Crystal record: Hf2TiRuO8 (P2)

This crystal was derived from Hf2TiVO8 (P2; itself made from TiO2 by substitution) by replacing V by Ru.

Method
We optimised the atoms and lattice with plane-wave PBEsol in VASP, keeping the symmetry. For comparison we relaxed it with the machine-learned potential SevenNet-l3i5.

Computing times, on virtual CPUs of a shared server
Method | k-points | One run
PBEsol (VASP) | 6×6×6 | 2.2 min on 8 CPUs
SevenNet-l3i5 | n/a | 1 s on 1 CPU
One run is the wall time to compute the 12-atom cell from scratch, at fixed geometry with those k-points, plus any analysis of its bands, orbitals and charges, which differs between methods.

PBEsol often misses the gap of magnetic compounds like this one. The density of states is a broadened average over interpolated bands, and can be 20% or more from the value at the Fermi level itself. The spins were started parallel, and another order may lie lower.

Structure
The crystal is monoclinic (P2). Its primitive cell in fractional coordinates:
a, b, c = 4.72, 5.554, 5.093 Å; α, β, γ = 90°, 86.89°, 90°
O 0.7201 0.6078 0.8142
O 0.2333 0.8932 0.6564
O 0.7667 0.8932 0.3436
O 0.2799 0.6078 0.1858
O 0.7268 0.3981 0.3057
O 0.2311 0.1149 0.1532
O 0.7689 0.1149 0.8468
O 0.2732 0.3981 0.6943
Ti 0.5 0.3283 0
Ru 0.5 0.6538 0.5
Hf 0 0.8107 0
Hf 0 0.1792 0.5

Properties
Property | Method and value
Formation energy (eV/atom) | PBEsol gives −2.797
Spin moment per atom (μB) | PBEsol gives 0.17
Volume per atom (Å³) | PBEsol gives 11.11, SevenNet-l3i5 gives 11.53
Bulk modulus (GPa) | SevenNet-l3i5 gives 185
Density of states within 0.4 eV of E_F (states/eV per atom) | PBEsol gives 0.30

It has no band gap in PBEsol, and the states at the Fermi level are mainly Ru d.

Stability
At 0 K, SevenNet-l3i5 finds no imaginary vibration in a supercell of 48 atoms.